Relaxed structures from a DFT study of Cu on In's site in In2O3 (Ia-3)

They can include metastable forms and reference structures, such as a clean host or a free molecule. Learned potentials proposed many of the starting structures, and made any amorphous part.

A periodic cell (CuIn31O48, atomic moments summing to 1.9 μB), relaxed in r2SCAN:
80
Lattice="0 0 -10.1568 0 10.1568 0 10.1568 0 0" pbc="T T T"
In 7.656 2.155 -10.133
In 2.517 2.864 -10.144
O 8.819 8.865 -9.285
O 3.673 1.35 -9.199
O 6.519 3.728 -9.19
O 1.428 6.441 -9.2
O 9.277 1.342 -8.861
O 0.96 3.675 -8.809
O 6.052 6.517 -8.826
O 4.073 8.736 -8.82
O 1.289 9.287 -8.828
O 6.438 0.959 -8.729
O 3.733 4.109 -8.732
O 8.817 6.081 -8.739
In 5.089 2.541 -7.963
In 0.025 7.659 -8.005
In 8 10.131 -7.659
In 2.863 0.015 -7.642
In 2.195 5.091 -7.618
In 7.279 5.088 -7.626
In 0.014 2.52 -7.293
In 5.068 7.624 -7.283
O 1.348 0.96 -6.486
O 8.822 4.104 -6.518
O 3.735 6.052 -6.501
O 6.427 9.189 -6.522
O 4.108 1.426 -6.425
O 6.051 3.657 -6.422
O 0.966 6.52 -6.432
O 9.196 8.727 -6.443
O 8.736 1.338 -6.081
O 6.498 6.42 -6.055
O 3.639 8.824 -6.056
O 1.426 3.734 -6.05
In 5.077 0 -5.081
In 10.156 -0.001 -5.081
In 2.54 2.195 -5.068
In 7.622 2.876 -5.089
In 5.077 5.078 -5.081
In 10.155 5.079 -5.082
In 2.532 7.281 -5.073
In 7.613 7.961 -5.093
O 6.515 1.332 -4.105
O 3.656 3.736 -4.107
O 8.729 6.422 -4.112
O 1.419 8.817 -4.081
O 0.958 1.429 -3.718
O 9.188 3.637 -3.73
O 6.419 4.104 -3.66
O 4.103 6.499 -3.74
O 6.046 8.73 -3.736
O 8.806 9.196 -3.676
O 3.727 0.968 -3.639
O 1.332 6.052 -3.644
In 5.087 2.532 -2.878
In 10.141 7.636 -2.869
In 2.154 0.024 -2.503
In 2.875 5.068 -2.536
In 7.96 5.065 -2.544
In 7.291 10.141 -2.52
In 10.13 2.498 -2.156
In 5.066 7.615 -2.199
O 1.338 4.075 -1.423
O 6.422 6.047 -1.429
O 9.195 6.482 -1.353
O 3.717 9.198 -1.433
O 8.864 0.87 -1.335
O 6.081 1.42 -1.341
O 4.102 3.639 -1.335
O 0.879 8.813 -1.301
O 8.726 3.715 -0.962
O 3.636 6.428 -0.971
O 6.482 8.806 -0.963
O 1.335 1.291 -0.876
In 5.077 0 -0.003
Cu 10.155 0 -0.003
In 5.078 5.078 -0.003
In 10.155 5.078 -0.003
In 7.637 7.291 -0.017
In 2.499 8.002 -0.029

A periodic cell (CuIn31O48, charge +2), relaxed in r2SCAN:
80
Lattice="0 0 -10.1568 0 10.1568 0 10.1568 0 0" pbc="T T T"
In 7.645 2.179 -10.132
In 2.536 2.881 -10.129
O 8.897 8.894 -9.355
O 3.683 1.355 -9.216
O 6.53 3.741 -9.192
O 1.422 6.464 -9.201
O 9.347 1.263 -8.901
O 1.265 9.346 -8.904
O 0.951 3.683 -8.813
O 8.809 6.131 -8.756
O 6.046 6.535 -8.842
O 4.029 8.748 -8.817
O 6.465 0.966 -8.746
O 3.732 4.115 -8.735
In 5.098 2.559 -7.961
In 0.037 7.645 -7.989
In 7.982 10.123 -7.652
In 2.881 0.04 -7.632
In 2.207 5.098 -7.609
In 7.277 5.108 -7.626
In 0.04 2.537 -7.288
In 5.052 7.618 -7.285
O 1.355 0.951 -6.486
O 8.835 4.115 -6.543
O 3.735 6.058 -6.501
O 9.194 8.738 -6.472
O 6.419 9.184 -6.538
O 4.115 1.434 -6.436
O 6.058 3.667 -6.433
O 0.976 6.531 -6.427
O 8.749 1.352 -6.138
O 1.433 3.732 -6.053
O 6.494 6.424 -6.066
O 3.625 8.835 -6.053
In 0.003 0.001 -5.089
In 5.08 0.002 -5.089
In 2.559 2.207 -5.071
In 7.618 2.883 -5.116
In 0.002 5.081 -5.089
In 5.08 5.08 -5.088
In 2.543 7.278 -5.06
In 7.601 7.953 -5.106
O 6.535 1.326 -4.122
O 3.666 3.736 -4.11
O 8.727 6.428 -4.123
O 1.412 8.809 -4.037
O 0.966 1.422 -3.705
O 9.184 3.63 -3.749
O 6.425 4.102 -3.674
O 4.102 6.493 -3.743
O 6.045 8.727 -3.74
O 8.806 9.209 -3.691
O 3.741 0.976 -3.638
O 1.326 6.046 -3.633
In 5.107 2.543 -2.89
In 10.121 7.624 -2.889
In 2.883 5.053 -2.551
In 7.953 5.063 -2.567
In 2.178 0.037 -2.522
In 7.279 10.121 -2.545
In 10.124 2.515 -2.186
In 5.063 7.601 -2.215
O 6.129 1.413 -1.359
O 1.351 4.031 -1.42
O 6.428 6.045 -1.441
O 9.209 6.478 -1.363
O 3.697 9.194 -1.43
O 8.893 0.814 -1.272
O 4.114 3.626 -1.333
O 0.814 8.895 -1.274
O 8.738 3.697 -0.974
O 3.63 6.419 -0.983
O 6.478 8.805 -0.959
O 1.266 1.267 -0.824
Cu 0.001 0.001 -0.009
In 5.08 0.003 -0.01
In 0.002 5.081 -0.01
In 5.081 5.08 -0.01
In 7.624 7.279 -0.047
In 2.515 7.982 -0.045

A periodic cell (CuIn31O48, charge -4), relaxed in r2SCAN:
80
Lattice="0 0 -10.1568 0 10.1568 0 10.1568 0 0" pbc="T T T"
In 7.635 7.296 -10.15
O 3.652 1.338 -9.188
O 6.505 3.725 -9.205
O 1.438 6.397 -9.209
O 8.685 8.779 -9.135
O 9.138 1.461 -8.795
O 0.98 3.65 -8.83
O 6.056 6.49 -8.821
O 4.147 8.729 -8.838
O 6.398 0.959 -8.73
O 3.743 4.103 -8.74
O 8.834 6.013 -8.733
O 1.373 9.135 -8.705
In 5.085 2.529 -7.972
In 0.007 7.658 -8.003
In 7.999 0.001 -7.663
In 2.197 5.082 -7.639
In 7.286 5.059 -7.636
In 2.859 10.143 -7.645
In 10.144 2.523 -7.31
In 5.102 7.632 -7.291
O 1.339 0.98 -6.519
O 8.817 4.104 -6.498
O 3.749 6.052 -6.523
O 6.438 9.2 -6.508
O 4.105 1.427 -6.426
O 6.053 3.645 -6.42
O 0.964 6.502 -6.443
O 9.206 8.726 -6.403
O 1.429 3.742 -6.065
O 6.519 6.415 -6.057
O 3.671 8.817 -6.062
O 8.729 1.33 -6.022
In 0.004 0.003 -5.088
In 5.082 0.004 -5.088
In 2.53 2.196 -5.086
In 7.632 2.876 -5.067
In 0.005 5.08 -5.088
In 5.082 5.082 -5.088
In 2.533 7.285 -5.107
In 7.634 7.968 -5.089
O 1.435 8.832 -4.151
O 6.493 1.346 -4.112
O 3.646 3.748 -4.116
O 8.735 6.418 -4.112
O 0.959 1.437 -3.774
O 4.112 6.518 -3.753
O 3.727 0.964 -3.666
O 9.201 3.659 -3.731
O 6.416 4.111 -3.651
O 1.348 6.056 -3.677
O 6.058 8.734 -3.749
O 8.825 9.182 -3.656
In 5.063 2.531 -2.882
In 0.018 7.633 -2.87
In 2.166 0.008 -2.509
In 7.299 0.017 -2.533
In 2.878 5.102 -2.537
In 7.969 5.078 -2.535
In 0.001 2.502 -2.17
In 5.079 7.634 -2.2
O 8.784 1.026 -1.477
O 4.108 3.671 -1.352
O 1.332 4.147 -1.439
O 6.42 6.056 -1.433
O 1.03 8.689 -1.387
O 3.764 9.204 -1.442
O 6.019 1.435 -1.335
O 9.183 6.511 -1.345
O 1.47 1.377 -1.038
O 8.728 3.763 -0.964
O 3.66 6.437 -0.968
O 6.513 8.823 -0.985
In 5.082 0.003 -0.009
In 7.662 2.163 -0.003
In 2.527 2.858 -0.024
In 0.005 5.082 -0.009
In 5.081 5.08 -0.008
In 2.504 7.998 -0.011
Cu 10.114 10.113 -0.046

A periodic cell (CuIn31O48, charge -1, atomic moments summing to 1 μB), relaxed in r2SCAN:
80
Lattice="0 0 -10.1568 0 10.1568 0 10.1568 0 0" pbc="T T T"
O 8.834 8.872 -9.287
O 3.655 1.343 -9.193
O 6.505 3.727 -9.203
O 1.434 6.399 -9.213
O 9.222 1.397 -8.858
O 0.96 3.666 -8.816
O 6.064 6.51 -8.831
O 4.138 8.731 -8.829
O 6.423 0.961 -8.739
O 3.729 4.101 -8.742
O 8.82 6.081 -8.735
O 1.386 9.165 -8.703
In 5.082 2.534 -7.977
In 0.039 7.66 -8.007
In 8.013 10.146 -7.683
In 2.19 5.079 -7.628
In 7.28 5.08 -7.641
In 2.873 10.147 -7.627
In 10.15 2.514 -7.309
In 5.089 7.625 -7.288
O 1.341 0.971 -6.489
O 8.813 4.107 -6.519
O 3.739 6.049 -6.513
O 6.439 9.198 -6.526
O 4.103 1.427 -6.427
O 6.043 3.659 -6.431
O 0.968 6.506 -6.432
O 9.193 8.727 -6.447
O 8.726 1.337 -6.062
O 1.416 3.733 -6.056
O 6.504 6.418 -6.056
O 3.666 8.81 -6.046
In 5.073 0.002 -5.087
In 10.152 0.001 -5.087
In 2.524 2.19 -5.072
In 7.617 2.881 -5.089
In 5.073 5.08 -5.087
In 10.152 5.08 -5.087
In 2.53 7.279 -5.083
In 7.622 7.97 -5.1
O 6.48 1.351 -4.126
O 3.643 3.742 -4.117
O 8.73 6.427 -4.117
O 1.422 8.822 -4.109
O 0.953 1.431 -3.726
O 9.179 3.654 -3.741
O 6.409 4.111 -3.659
O 1.334 6.054 -3.654
O 4.104 6.502 -3.741
O 6.042 8.734 -3.747
O 8.805 9.189 -3.684
O 3.708 0.963 -3.647
In 5.058 2.536 -2.885
In 10.152 7.646 -2.864
In 2.134 0.014 -2.49
In 7.272 0.012 -2.546
In 2.866 5.079 -2.533
In 7.957 5.081 -2.545
In 10.109 2.499 -2.166
In 5.064 7.626 -2.196
O 8.759 0.995 -1.471
O 1.327 4.079 -1.437
O 6.417 6.058 -1.431
O 9.187 6.493 -1.356
O 3.723 9.198 -1.435
O 6.008 1.43 -1.344
O 4.083 3.651 -1.341
O 0.923 8.761 -1.315
O 8.713 3.76 -0.96
O 3.642 6.431 -0.97
O 6.491 8.817 -0.979
O 1.312 1.286 -0.888
In 5.072 0.002 -0.009
In 7.647 2.157 -0.01
In 2.495 2.844 -0.001
In 5.074 5.08 -0.008
In 10.151 5.079 -0.008
In 7.651 7.315 -0.015
In 2.5 8.002 -0.006
Cu 10.15 10.154 -0.012

A periodic cell (CuIn31O48, charge +1, atomic moments summing to 0.9 μB), relaxed in r2SCAN:
80
Lattice="0 0 -10.1568 0 10.1568 0 10.1568 0 0" pbc="T T T"
In 7.653 2.17 -10.103
In 2.519 2.872 -10.126
O 8.873 8.901 -9.332
O 3.673 1.354 -9.208
O 6.521 3.741 -9.182
O 1.423 6.465 -9.196
O 1.249 9.353 -8.905
O 9.272 1.353 -8.84
O 0.956 3.689 -8.806
O 6.047 6.535 -8.833
O 4.022 8.742 -8.819
O 6.432 0.959 -8.727
O 3.73 4.114 -8.73
O 8.809 6.114 -8.745
In 5.088 2.555 -7.955
In 0.027 7.656 -8
In 2.868 0.036 -7.637
In 2.198 5.097 -7.61
In 7.273 5.103 -7.619
In 7.993 10.149 -7.644
In 0.017 2.537 -7.278
In 5.055 7.626 -7.283
O 1.349 0.955 -6.485
O 8.822 4.117 -6.521
O 3.735 6.054 -6.501
O 9.191 8.735 -6.464
O 6.423 9.19 -6.528
O 4.107 1.431 -6.427
O 6.053 3.661 -6.42
O 0.967 6.528 -6.432
O 8.743 1.346 -6.075
O 6.49 6.425 -6.058
O 3.63 8.832 -6.06
O 1.428 3.733 -6.044
In 5.077 -0.001 -5.081
In 10.156 -0.001 -5.081
In 2.548 2.198 -5.062
In 7.617 2.879 -5.091
In 5.077 5.077 -5.081
In 10.155 5.079 -5.081
In 2.538 7.277 -5.07
In 7.606 7.957 -5.1
O 6.524 1.324 -4.102
O 3.664 3.73 -4.104
O 8.726 6.424 -4.118
O 1.411 8.81 -4.086
O 0.963 1.42 -3.697
O 9.187 3.629 -3.73
O 6.419 4.102 -3.661
O 4.101 6.495 -3.742
O 6.047 8.724 -3.735
O 8.805 9.201 -3.676
O 3.731 0.966 -3.633
O 1.333 6.039 -3.641
In 5.099 2.53 -2.878
In 10.138 7.619 -2.883
In 7.956 5.059 -2.553
In 2.161 0.007 -2.518
In 2.882 5.053 -2.544
In 7.287 10.12 -2.525
In 10.127 2.501 -2.162
In 5.066 7.601 -2.207
O 1.345 4.043 -1.416
O 6.424 6.042 -1.432
O 9.198 6.468 -1.355
O 3.723 9.198 -1.435
O 8.905 0.804 -1.256
O 6.132 1.415 -1.343
O 4.107 3.621 -1.328
O 0.883 8.803 -1.322
O 8.732 3.692 -0.965
O 3.634 6.415 -0.979
O 6.482 8.802 -0.953
O 1.282 1.256 -0.83
In 2.502 7.987 -0.059
In 5.077 0 -0.003
Cu 10.155 0 -0.003
In 5.077 5.078 -0.003
In 10.156 5.079 -0.003
In 7.635 7.284 -0.035

A periodic cell (CuIn31O48, charge -2), relaxed in r2SCAN:
80
Lattice="0 0 -10.1568 0 10.1568 0 10.1568 0 0" pbc="T T T"
In 0.033 0.015 -10.126
In 0.002 5.087 -10.15
In 5.073 5.089 -10.15
In 7.619 7.282 -10.141
In 2.565 8.004 -10.106
In 5.064 10.152 -10.132
O 3.736 1.409 -9.305
O 6.497 3.737 -9.193
O 1.428 6.427 -9.182
O 8.742 8.824 -9.186
O 4.15 8.704 -8.858
O 9.189 1.441 -8.821
O 0.963 3.657 -8.82
O 6.056 6.501 -8.807
O 6.447 0.966 -8.738
O 3.73 4.139 -8.735
O 8.822 6.054 -8.724
O 1.357 9.214 -8.717
In 5.037 2.494 -7.971
In 0.039 7.653 -7.958
Cu 2.767 0.056 -7.653
In 2.188 5.079 -7.615
In 7.266 5.072 -7.622
In 7.961 10.155 -7.618
In 0.017 2.52 -7.266
In 5.036 7.648 -7.28
O 1.301 0.973 -6.491
O 4.073 1.387 -6.453
O 8.807 4.106 -6.504
O 3.732 6.011 -6.504
O 6.44 9.18 -6.508
O 6.029 3.628 -6.432
O 0.966 6.508 -6.409
O 9.186 8.719 -6.413
O 8.701 1.333 -6.048
O 1.422 3.751 -6.044
O 6.501 6.402 -6.044
O 3.724 8.731 -5.961
In 0.011 0 -5.093
In 2.541 2.153 -5.133
In 7.601 2.873 -5.09
In 5.068 5.062 -5.093
In 10.153 5.08 -5.08
In 2.554 7.277 -5.069
In 7.605 7.956 -5.081
In 5.042 10.141 -5.123
O 6.484 1.331 -4.13
O 3.642 3.715 -4.133
O 8.727 6.419 -4.104
O 1.415 8.811 -4.089
O 3.731 0.964 -3.657
O 0.969 1.429 -3.73
O 9.181 3.653 -3.74
O 6.416 4.104 -3.66
O 4.123 6.468 -3.72
O 6.054 8.725 -3.732
O 8.816 9.19 -3.656
O 1.337 6.047 -3.646
In 5.065 2.526 -2.895
In 0 7.629 -2.869
In 2.193 0.002 -2.537
In 7.271 0.001 -2.547
In 2.887 5.077 -2.543
In 7.952 5.077 -2.541
In 10.153 2.536 -2.199
In 5.075 7.62 -2.193
O 3.743 9.189 -1.454
O 8.819 0.967 -1.424
O 6.058 1.424 -1.361
O 4.121 3.68 -1.368
O 1.34 4.115 -1.424
O 6.421 6.047 -1.424
O 9.187 6.506 -1.339
O 0.971 8.732 -1.322
O 1.419 1.351 -0.978
O 8.729 3.743 -0.97
O 3.647 6.43 -0.96
O 6.516 8.816 -0.969
In 7.609 2.194 -0.005
In 2.554 2.885 -0.006

A periodic cell (CuIn31O48, charge -2, atomic moments summing to 1.7 μB), relaxed in r2SCAN:
80
Lattice="0 0 -10.1568 0 10.1568 0 10.1568 0 0" pbc="T T T"
In 10.154 5.09 -10.154
In 0.039 0.023 -10.131
In 5.052 0.022 -10.126
In 5.07 5.095 -10.148
In 7.615 7.291 -10.141
In 2.567 8.015 -10.096
O 3.685 1.402 -9.276
O 6.49 3.745 -9.191
O 1.425 6.439 -9.185
O 8.76 8.825 -9.189
O 9.19 1.438 -8.821
O 0.964 3.662 -8.826
O 6.029 6.534 -8.807
O 4.063 8.832 -8.75
O 6.444 0.976 -8.734
O 3.731 4.137 -8.736
O 8.813 6.06 -8.721
O 1.38 9.246 -8.678
In 5.03 2.498 -7.976
In 0.036 7.646 -7.955
Cu 2.767 0.028 -7.625
In 7.969 0 -7.619
In 2.188 5.078 -7.62
In 7.258 5.077 -7.62
In 0.03 2.514 -7.283
In 5.027 7.659 -7.266
O 1.371 0.919 -6.56
O 4.043 1.312 -6.508
O 8.809 4.095 -6.515
O 3.731 6.015 -6.503
O 6.444 9.182 -6.505
O 6.024 3.616 -6.43
O 0.965 6.491 -6.413
O 9.19 8.717 -6.417
O 1.423 3.718 -6.052
O 6.49 6.408 -6.05
O 8.758 1.329 -6.048
O 3.686 8.749 -5.966
In 2.562 2.143 -5.139
In 7.614 2.863 -5.097
In 5.069 5.059 -5.091
In 10.154 5.067 -5.084
In 2.55 7.266 -5.069
In 7.611 7.954 -5.08
In 0.037 10.132 -5.108
In 5.048 10.13 -5.117
O 6.491 1.325 -4.137
O 3.642 3.712 -4.133
O 8.731 6.414 -4.107
O 1.42 8.803 -4.084
O 0.977 1.421 -3.768
O 3.742 0.96 -3.663
O 9.18 3.647 -3.745
O 6.42 4.099 -3.664
O 1.336 6.04 -3.652
O 4.122 6.47 -3.717
O 6.055 8.725 -3.728
O 8.822 9.189 -3.659
In 5.072 2.528 -2.895
In 0.002 7.622 -2.867
In 2.884 5.078 -2.54
In 7.952 5.077 -2.541
In 2.201 10.155 -2.543
In 7.272 10.155 -2.542
In 0.001 2.533 -2.214
In 5.073 7.625 -2.189
O 8.823 0.965 -1.423
O 6.056 1.428 -1.356
O 4.122 3.682 -1.366
O 1.335 4.117 -1.429
O 6.42 6.054 -1.419
O 3.744 9.195 -1.428
O 9.18 6.51 -1.337
O 0.979 8.734 -1.313
O 1.422 1.353 -1.001
O 8.731 3.741 -0.975
O 3.644 6.443 -0.948
O 6.496 8.827 -0.948
In 7.612 2.201 -0.004
In 2.549 2.889 -0.015

A periodic cell (CuIn31O48, atomic moments summing to 1.9 μB), relaxed in r2SCAN:
80
Lattice="0 0 -10.1568 0 10.1568 0 10.1568 0 0" pbc="T T T"
In 0.041 0.026 -10.13
In 5.059 0.028 -10.139
In 2.524 2.882 -10.15
In 7.621 7.289 -10.148
In 2.556 8.002 -10.118
O 6.489 3.741 -9.187
O 1.427 6.444 -9.185
O 8.774 8.826 -9.189
O 3.574 1.311 -9.138
O 9.19 1.431 -8.817
O 0.959 3.67 -8.82
O 6.021 6.53 -8.819
O 6.425 0.978 -8.737
O 3.731 4.103 -8.734
O 8.808 6.064 -8.726
O 4.077 8.844 -8.741
O 1.427 9.247 -8.666
In 5.053 2.516 -7.967
In 0.033 7.64 -7.955
In 7.966 -0.001 -7.62
In 2.188 5.078 -7.62
In 7.265 5.078 -7.62
Cu 2.905 10.156 -7.62
In 0.033 2.515 -7.284
In 5.053 7.639 -7.274
O 1.427 0.908 -6.574
O 4.076 1.311 -6.501
O 8.808 4.091 -6.514
O 3.731 6.053 -6.505
O 6.424 9.177 -6.502
O 6.021 3.625 -6.42
O 0.959 6.484 -6.42
O 9.189 8.724 -6.423
O 8.774 1.328 -6.051
O 1.427 3.712 -6.055
O 6.49 6.415 -6.052
O 3.573 8.845 -6.104
In 2.556 2.153 -5.121
In 7.622 2.866 -5.091
In 5.072 5.074 -5.08
In 10.15 5.063 -5.083
In 2.523 7.275 -5.091
In 7.621 7.953 -5.079
In 0.041 10.129 -5.109
In 5.059 10.127 -5.101
O 6.494 1.329 -4.131
O 3.647 3.719 -4.13
O 8.731 6.414 -4.109
O 1.429 8.803 -4.089
O 0.976 1.416 -3.769
O 3.742 0.954 -3.674
O 9.181 3.646 -3.743
O 6.418 4.103 -3.661
O 1.334 6.04 -3.66
O 4.101 6.505 -3.738
O 6.039 8.724 -3.739
O 8.82 9.187 -3.661
In 5.074 2.534 -2.896
In 0.001 7.619 -2.87
In 2.199 -0.001 -2.541
In 7.275 -0.001 -2.541
In 2.874 5.078 -2.542
In 7.955 5.077 -2.541
In 0 2.536 -2.213
In 5.073 7.621 -2.187
O 8.82 0.968 -1.421
O 1.333 4.115 -1.424
O 6.419 6.053 -1.422
O 3.742 9.201 -1.41
O 6.039 1.431 -1.343
O 4.101 3.651 -1.345
O 9.181 6.51 -1.34
O 0.976 8.739 -1.314
O 1.429 1.353 -0.994
O 8.731 3.742 -0.973
O 3.648 6.437 -0.955
O 6.495 8.826 -0.951
In 7.62 2.203 -0.004
In 5.072 5.082 -0.003
In 10.15 5.092 0.001

A periodic cell (CuIn31O48, charge +2), relaxed in r2SCAN:
80
Lattice="0 0 -10.1568 0 10.1568 0 10.1568 0 0" pbc="T T T"
In 5.093 0.042 -10.152
In 2.507 2.902 -10.156
In 0.044 0.045 -10.145
In 7.639 7.296 -10.15
In 2.567 7.99 -10.132
O 6.497 3.749 -9.178
O 1.43 6.474 -9.17
O 8.831 8.828 -9.182
O 3.518 1.281 -9.082
O 9.202 1.428 -8.816
O 0.964 3.694 -8.821
O 6.009 6.552 -8.828
O 6.427 0.985 -8.735
O 3.738 4.078 -8.73
O 8.802 6.068 -8.72
O 4.072 8.913 -8.688
O 1.506 9.285 -8.615
In 5.08 2.527 -7.972
In 0.024 7.614 -7.93
In 2.196 5.077 -7.617
In 7.272 5.076 -7.617
Cu 2.934 10.155 -7.615
In 7.98 10.155 -7.617
In 0.021 2.541 -7.303
In 5.079 7.625 -7.264
O 1.505 0.866 -6.61
O 4.067 1.231 -6.554
O 8.799 4.086 -6.511
O 3.737 6.077 -6.501
O 6.424 9.168 -6.498
O 6.003 3.599 -6.403
O 0.964 6.46 -6.413
O 9.199 8.724 -6.415
O 3.514 8.873 -6.158
O 8.828 1.325 -6.051
O 1.43 3.679 -6.064
O 6.498 6.401 -6.055
In 2.564 2.164 -5.101
In 7.638 2.859 -5.082
In 5.084 5.08 -5.062
In 10.149 5.051 -5.075
In 2.506 7.253 -5.078
In 7.637 7.933 -5.071
In 0.043 10.11 -5.09
In 5.095 10.109 -5.078
O 6.51 1.321 -4.132
O 3.657 3.718 -4.128
O 8.742 6.408 -4.102
O 1.449 8.796 -4.076
O 0.995 1.402 -3.784
O 3.761 0.947 -3.7
O 9.189 3.638 -3.744
O 6.428 4.1 -3.661
O 1.335 6.032 -3.656
O 4.099 6.518 -3.741
O 6.056 8.714 -3.734
O 8.837 9.175 -3.651
In 5.09 2.543 -2.893
In 0.011 7.606 -2.854
In 2.223 -0.001 -2.538
In 2.876 5.078 -2.537
In 7.961 5.077 -2.538
In 7.299 10.154 -2.536
In 0.008 2.546 -2.222
In 5.092 7.612 -2.183
O 8.835 0.978 -1.424
O 1.333 4.121 -1.423
O 6.429 6.056 -1.416
O 3.764 9.209 -1.384
O 6.051 1.436 -1.342
O 4.099 3.64 -1.336
O 9.188 6.518 -1.332
O 0.998 8.751 -1.291
O 1.451 1.358 -1.002
O 8.741 3.748 -0.974
O 3.658 6.436 -0.95
O 6.509 8.834 -0.938
In 7.639 2.218 -0.006
In 5.085 5.075 -0.014
In 10.149 5.104 -0.003

A periodic cell (CuIn31O48, charge +2, atomic moments summing to 1.9 μB), relaxed in r2SCAN:
80
Lattice="0 0 -10.1568 0 10.1568 0 10.1568 0 0" pbc="T T T"
In 5.072 0.019 -10.155
In 2.546 2.876 -10.154
In 7.632 7.287 -10.147
O 6.495 3.737 -9.175
O 8.843 8.815 -9.166
O 3.603 1.29 -9.124
O 1.412 6.59 -9.133
O 9.148 1.447 -8.855
O 0.972 3.726 -8.836
O 6.02 6.541 -8.827
O 3.987 8.793 -8.786
O 6.407 0.969 -8.727
O 3.733 4.103 -8.739
O 8.796 6.034 -8.731
O 1.21 9.653 -8.156
In 5.056 2.53 -7.959
In 10.081 7.549 -7.863
Cu 3.149 0 -7.619
In 7.955 0 -7.618
In 2.215 5.079 -7.618
In 7.24 5.078 -7.618
In 10.08 2.607 -7.372
In 5.056 7.626 -7.278
O 1.21 0.502 -7.082
O 3.987 1.364 -6.452
O 8.796 4.122 -6.505
O 3.733 6.054 -6.496
O 6.407 9.187 -6.51
O 6.019 3.615 -6.409
O 0.972 6.429 -6.399
O 9.148 8.71 -6.382
O 8.844 1.34 -6.07
O 1.413 3.566 -6.103
O 6.495 6.419 -6.06
O 3.603 8.866 -6.113
In 7.632 2.868 -5.09
In 0.008 5.038 -5.061
In 5.104 5.098 -5.071
In 2.545 7.281 -5.083
In 5.071 10.136 -5.082
In 2.624 2.243 -5.013
In 7.597 7.929 -5.049
In 10.115 10.092 -5.04
O 6.514 1.329 -4.144
O 3.69 3.768 -4.101
O 8.749 6.404 -4.102
O 1.427 8.809 -4.071
O 1.009 1.401 -3.856
O 9.204 3.629 -3.751
O 6.447 4.11 -3.663
O 1.354 6.036 -3.658
O 4.117 6.525 -3.743
O 6.048 8.735 -3.737
O 3.77 0.981 -3.645
O 8.818 9.155 -3.609
In 5.125 2.558 -2.877
In 0.018 7.6 -2.854
In 2.23 0 -2.54
In 7.266 -0.001 -2.54
In 2.898 5.078 -2.54
In 7.977 5.078 -2.539
In 0.018 2.556 -2.225
In 5.126 7.599 -2.202
O 8.817 1.001 -1.471
O 1.354 4.12 -1.422
O 6.447 6.046 -1.417
O 3.769 9.175 -1.436
O 6.048 1.421 -1.344
O 4.117 3.633 -1.336
O 9.205 6.528 -1.328
O 1.009 8.756 -1.223
O 1.428 1.347 -1.008
O 8.75 3.753 -0.978
O 3.691 6.388 -0.98
O 6.514 8.827 -0.935
In 2.624 7.913 -0.066
In 10.114 0.064 -0.04
In 7.597 2.227 -0.031
In 0.008 5.117 -0.018
In 5.105 5.059 -0.008

A periodic cell (CuIn31O48, charge -4), relaxed in r2SCAN:
80
Lattice="0 0 -10.1568 0 10.1568 0 10.1568 0 0" pbc="T T T"
In 2.557 2.854 -10.155
In 5.071 5.084 -10.15
In 7.607 7.276 -10.156
In 2.548 7.989 -10.112
In 0.02 10.145 -10.141
In 5.049 10.149 -10.12
O 3.711 1.38 -9.245
O 6.5 3.736 -9.2
O 1.441 6.383 -9.198
O 8.694 8.82 -9.192
O 4.143 8.68 -8.869
O 9.188 1.432 -8.83
O 0.971 3.632 -8.83
O 6.058 6.498 -8.81
O 1.305 9.157 -8.763
O 6.441 0.966 -8.733
O 3.74 4.126 -8.732
O 8.829 6.047 -8.737
In 5.046 2.498 -7.96
In 0.027 7.636 -7.976
In 2.195 5.069 -7.624
In 7.282 5.076 -7.625
Cu 2.818 10.132 -7.627
In 7.966 10.152 -7.625
In 0.044 2.495 -7.277
In 5.045 7.654 -7.284
O 1.348 0.964 -6.512
O 8.838 4.092 -6.525
O 3.739 6.02 -6.515
O 6.444 9.188 -6.511
O 6.071 3.664 -6.441
O 0.969 6.503 -6.423
O 9.19 8.71 -6.423
O 4.187 1.511 -6.338
O 8.72 1.323 -6.056
O 1.442 3.747 -6.05
O 6.501 6.418 -6.054
O 3.719 8.765 -5.988
In 5.056 -0.001 -5.122
In 2.558 2.154 -5.135
In 7.614 2.867 -5.098
In 0.008 5.07 -5.094
In 5.072 5.063 -5.097
In 2.558 7.285 -5.096
In 7.611 7.96 -5.089
In 0.041 10.148 -5.124
O 6.514 1.329 -4.106
O 3.641 3.727 -4.112
O 8.728 6.409 -4.12
O 1.423 8.807 -4.115
O 0.976 1.424 -3.746
O 9.187 3.648 -3.749
O 6.416 4.098 -3.661
O 1.34 6.046 -3.66
O 4.117 6.481 -3.735
O 6.055 8.727 -3.742
O 8.827 9.191 -3.672
O 3.741 0.956 -3.636
In 5.069 2.521 -2.888
In 10.155 7.619 -2.891
In 2.882 5.073 -2.544
In 7.953 5.073 -2.548
In 2.194 10.148 -2.548
In 7.278 10.147 -2.544
In 0.002 2.524 -2.21
In 5.067 7.625 -2.202
O 8.823 0.958 -1.426
O 4.117 3.663 -1.352
O 1.34 4.098 -1.431
O 6.413 6.044 -1.433
O 0.972 8.721 -1.362
O 3.736 9.184 -1.447
O 6.051 1.413 -1.346
O 9.184 6.499 -1.346
O 1.421 1.335 -0.986
O 8.728 3.732 -0.98
O 3.643 6.423 -0.97
O 6.5 8.816 -0.975
In 7.608 2.189 -0.005
In 0.005 5.069 -0.003
